Crystal record: RuNi3Pt2 (Amm2)

This crystal was built from RuNi5 (Amm2) by replacing 40% of the Ni by Pt in an ordered pattern.

Method
The DFT code relaxed the cell in r2SCAN, with the DFT code's soft PAW datasets, plane waves to 500 eV, Gaussian smearing of 0.1 eV. A copy was also relaxed with PBEsol and the machine-learned potential SevenNet-0.

Computing times, on virtual CPUs of a shared Intel Xeon server
Method | k-points | One run
r2SCAN | 16×10×16 | 1.9 min on 16 CPUs
PBEsol | 16×10×16 | 3.8 min on 6 CPUs
SevenNet-0 | n/a | under 1 s on 1 CPU
One run is the wall time to compute the 6-atom cell from scratch, at fixed geometry with those k-points, plus any analysis of its bands, orbitals and charges, which differs between methods.

r2SCAN tends to overstate a metal's moments. The density of states is a broadened average over interpolated bands, and can be 20% or more from the value at the Fermi level itself. Bulk RuNi3Pt2 was computed with parallel spins. At its relaxed geometry under PBEsol, one antiparallel start ends within 15 meV per magnetic atom, so the true order is left open. That test may not hold for r2SCAN, which finds much larger moments.

Properties
Property | r2SCAN | PBEsol | SevenNet-0
Formation energy (eV/atom) | 0.021 | 0.039 | 0.049
Spin moment per atom (μB) | 0.71 | 0.40 | n/a
Volume per atom (Å³) | 12.98 | 12.65 | 13.25
Bulk modulus (GPa) | n/a | n/a | 240
Density of states within 0.4 eV of E_F (states/eV per atom) | 1.12 | 1.61 | n/a

It has no band gap in r2SCAN.

Stability
At 0 K, SevenNet-0 finds no imaginary vibration in a supercell of 48 atoms. In r2SCAN it is unstable against its elements.

Structure
The crystal is orthorhombic (Amm2). Its primitive cell in fractional coordinates:
a, b, c = 2.662, 4.332, 6.882 Å; α, β, γ = 90°, 101.15°, 90°
Ni 0.9975 0 0.9949
Ni 0.3397 0 0.6795
Ni 0.7791 0.5 0.5581
Pt 0.6737 0 0.3473
Pt 0.4431 0.5 0.8861
Ru 0.1161 0.5 0.2322